CuMnV2Te7 (C2)

This crystal was derived from CuMnV2S7 (C2; itself made from Mn2V2O7 by substitution) by replacing S by Te.

How was it computed?
VASP relaxed the cell in PBEsol, with PBE PAW potentials (V_sv, Mn_pv, Cu, Te), a 500 eV cutoff, Gaussian smearing of 0.1 eV. That geometry also served for r2SCAN+rVV10 (VASP). A copy was also relaxed with the machine-learned potential PET-OMat-S.

Computing times, on virtual CPUs of a shared server
Method | k-points | One run
PBEsol (VASP) | 5×5×5 | 3.1 min on 12 CPUs
r2SCAN+rVV10 (VASP) | 5×5×5 | 19 min on 16 CPUs
PET-OMat-S | n/a | under 1 s on 1 CPU
One run is the wall time to compute the 11-atom cell from scratch, at fixed geometry with those k-points, plus any analysis of its bands, orbitals and charges, which differs between methods.

The density of states is a broadened average over interpolated bands, and can be 20% or more from the value at the Fermi level itself. The formation energy's elemental references include antiferromagnetic fcc Mn. The spins were started parallel, and another order may lie lower.

Where are the atoms?
Monoclinic, C2 (No. 5), with a = 7.213 Å, b = 11.855 Å, c = 7.090 Å, β = 100.3°
Te 2b (0, 0.5040, 1/2), 4c (0.226, 0.2019, 0.747), 4c (0.261, 0.3051, 0.229), 4c (0.121, 0.9975, 0.222)
V 4c (0.179, 0.0017, 0.608)
Mn 2a (0, 0.1856, 0)
Cu 2a (0, 0.7979, 0)

What is known of its stability?
At 0 K, PET-OMat-S finds almost no stiffness against one strain. In PBEsol it is unstable against its elements.

What does the calculation predict?
Property | PBEsol | PET-OMat-S | r2SCAN+rVV10
Formation energy (eV/atom) | 0.022 | −0.040 | n/a
Spin moment per atom (μB) | 0.40 | n/a | 0.45
Volume per atom (Å³) | 27.11 | 29.81 | n/a
Density of states within 0.4 eV of E_F (states/eV per atom) | 0.65 | n/a | 0.52

It has no band gap in PBEsol, and the states at the Fermi level are mainly V d and Te p.